Monoclinic Na2AcBiSe4 from first principles

The starting structure is a calculated one from the Alexandria database (agm004823136).

Structure relaxed by HSE06 in our DFT code. Also run on that structure: AM05+SOC (VASP). Relaxed separately: r2SCAN (our DFT code) and r2SCAN+SOC (our DFT code).

Computing times, on virtual CPUs of a shared AMD EPYC server
Method | k-points | One run
HSE06 (our DFT code) | 2×4×2 | 72 s on 2 CPUs
r2SCAN (our DFT code) | 4×6×4 | 2 min on 1 CPU
AM05+SOC (VASP) | 4×6×4 | not given
r2SCAN+SOC (our DFT code) | 4×6×4 | 2.1 min on 2 CPUs
B3PW91 (VASP) | 2×4×2 | not given
One run is the wall time to compute the 8-atom cell from scratch, at fixed geometry with those k-points, plus any analysis of its bands, orbitals and charges, which differs between methods. Semilocal runs correct the energies, forces and stresses of HSE06 (our DFT code) and B3PW91 (VASP) for a coarse k-mesh, and a single run's time leaves them out.

The HSE06 k-mesh is coarse, which can put its gap about 0.05 eV off.

{"space_group": "P2/m (No. 10)", "abc_angstrom": [7.475, 4.353, 7.518], "angles": [90, 109.63, 90], "sites": [["Na", "1a", 0, 0, 0], ["Na", "1f", 0, 0.5, 0.5], ["Se", "2m", 0.7384, 0, 0.2344], ["Se", "2n", 0.2564, 0.5, 0.2401], ["Bi", "1e", 0.5, 0.5, 0], ["Ac", "1g", 0.5, 0, 0.5]]}

Na has 6 Se at 3.04 to 3.16 Å; Ac has 6 Se at 3.08 to 3.09 Å; Bi has 6 Se at 2.96 to 2.98 Å.

At 0 K, HSE06 finds a vibration that is very soft or unstable, though PBEsol in our DFT code finds no imaginary vibration at the zone centre.

Property | Method and value
Band gap (eV) | HSE06 gives 2.04, r2SCAN gives 1.79, r2SCAN+SOC gives 1.39, AM05+SOC gives 1.21
Formation energy (eV/atom) | HSE06 gives −1.352, r2SCAN gives −1.421, r2SCAN+SOC gives −1.381
Volume per atom (Å³) | HSE06 gives 28.80, r2SCAN gives 28.78, r2SCAN+SOC gives 28.82
Harmonic-mean hole mass (m_e) | r2SCAN gives 0.52, r2SCAN+SOC gives 0.52
Highest TO phonon at Γ (cm⁻¹) | HSE06 gives 168, r2SCAN gives 169

In HSE06 the gap is indirect.